Relaxed structures: AlInGa4As6

Biaxial strain was applied to AlInGa4As6 in the (001) plane. Positive strain is tensile. Indices refer to the conventional cell of the ordered crystal (Cm). The atoms and the rest of the lattice relaxed, so that the only stress is the imposed one.

AlInGa4As6 (Cm), +1.2% biaxial strain in the (001) plane, relaxed in PBEsol:
{"group": "Cm", "cell": {"a": 7.105, "b": 12.306, "c": 6.993, "beta": 109.87}, "sites": [["Al", "2a", 0.4982, 0, 0.9982], ["As", "2a", 0.1082, 0.5, 0.3705], ["As", "2a", 0.1289, 0, 0.8947], ["As", "4b", 0.1255, 0.3341, 0.8745], ["As", "4b", 0.1321, 0.1755, 0.372], ["Ga", "4b", 0.0004, 0.3338, 0.499], ["Ga", "4b", 0.4996, 0.3306, 0.9987], ["In", "2a", 0.4995, 0.5, 0.4984]]}

AlInGa4As6 (Cm), +2.4% biaxial strain in the (001) plane, relaxed in PBEsol:
{"group": "Cm", "cell": {"a": 7.189, "b": 12.452, "c": 6.967, "beta": 110.19}, "sites": [["Al", "2a", 0.0025, 0.5, 0.0032], ["As", "2a", 0.3707, 0.5, 0.1041], ["As", "2a", 0.3912, 0, 0.6284], ["As", "4b", 0.3675, 0.3246, 0.6267], ["As", "4b", 0.3742, 0.1659, 0.1243], ["Ga", "4b", 0.0007, 0.1693, 0.0023], ["Ga", "4b", 0.4999, 0.1662, 0.5022], ["In", "2a", 0.0012, 0, 0.5033]]}

AlInGa4As6 (Cm), +3.6% biaxial strain in the (001) plane, relaxed in PBEsol:
{"group": "Cm", "cell": {"a": 7.273, "b": 12.598, "c": 6.943, "beta": 110.5}, "sites": [["Al", "2a", 0.0032, 0.5, 0.0044], ["As", "2a", 0.3703, 0.5, 0.103], ["As", "2a", 0.3906, 0, 0.6274], ["As", "4b", 0.3671, 0.3247, 0.6254], ["As", "4b", 0.3738, 0.1659, 0.1232], ["Ga", "4b", 0.0002, 0.3338, 0.5034], ["Ga", "4b", 0.0009, 0.1692, 0.0032], ["In", "2a", 0.0018, 0, 0.5049]]}

AlInGa4As6 (Cm), +3.6% biaxial strain in the (001) plane, other dimensions held, relaxed in PBEsol:
{"group": "Cm", "cell": {"a": 7.273, "b": 12.598, "c": 7.05, "beta": 110.2}, "sites": [["Al", "2a", 0.0025, 0.5, 0.0027], ["As", "2a", 0.3706, 0.5, 0.1048], ["As", "2a", 0.391, 0, 0.6285], ["As", "4b", 0.3678, 0.3248, 0.6267], ["As", "4b", 0.3743, 0.1659, 0.1246], ["Ga", "4b", 0.0003, 0.1693, 0.0018], ["Ga", "4b", 0.5, 0.1662, 0.5023], ["In", "2a", 0.0013, 0, 0.503]]}
